Relaxed structures: CaCN2

Films of CaCN2 with (11-20) faces were cut to different thicknesses. Each has the bulk's composition, and bare surfaces. The in-plane lattice was held at the bulk's, and all atoms relaxed.

The (11-20) surface of CaCN2 (R-3m), 3.7 Å film, relaxed in r2SCAN (VASP):
8
Lattice="5.3826 0.0124 0 -2.5413 5.8617 0 0 0 14.8609" pbc="T T F"
C 2.691 0.006 6.481
N 3.681 0.731 6.493
N -0.839 5.143 6.493
Ca -1.271 2.931 6.937
Ca 0 0 7.924
N 0.431 2.212 8.368
C 1.421 2.937 8.38
N 2.41 3.662 8.368

The (11-20) surface of CaCN2 (R-3m), 5.6 Å film, relaxed in r2SCAN (VASP):
12
Lattice="5.3826 0.0124 0 -2.5413 5.8617 0 0 0 16.7218" pbc="T T F"
C 2.691 0.006 6.591
N 3.723 0.678 6.598
Ca -1.271 2.931 6.638
N -0.881 5.196 6.598
Ca 0 0 8.361
N 0.305 2.43 8.361
C 1.421 2.937 8.361
N 2.536 3.445 8.361
C 2.691 0.006 10.13
N 3.723 0.678 10.124
Ca -1.271 2.931 10.083
N -0.881 5.196 10.124

The (11-20) surface of CaCN2 (R-3m), 7.4 Å film, relaxed in r2SCAN (VASP):
16
Lattice="5.3826 0.0124 0 -2.5413 5.8617 0 0 0 18.5827" pbc="T T F"
C 2.691 0.006 6.569
N 3.721 0.679 6.577
N -0.879 5.196 6.577
Ca -1.271 2.931 6.739
Ca 0 0 8.224
N 0.303 2.428 8.418
C 1.421 2.937 8.42
N 2.538 3.447 8.418
C 2.691 0.006 10.163
N 3.809 0.516 10.165
N -0.968 5.358 10.165
Ca -1.271 2.931 10.359
Ca 0 0 11.844
N 0.391 2.265 12.006
C 1.421 2.937 12.014
N 2.45 3.609 12.006
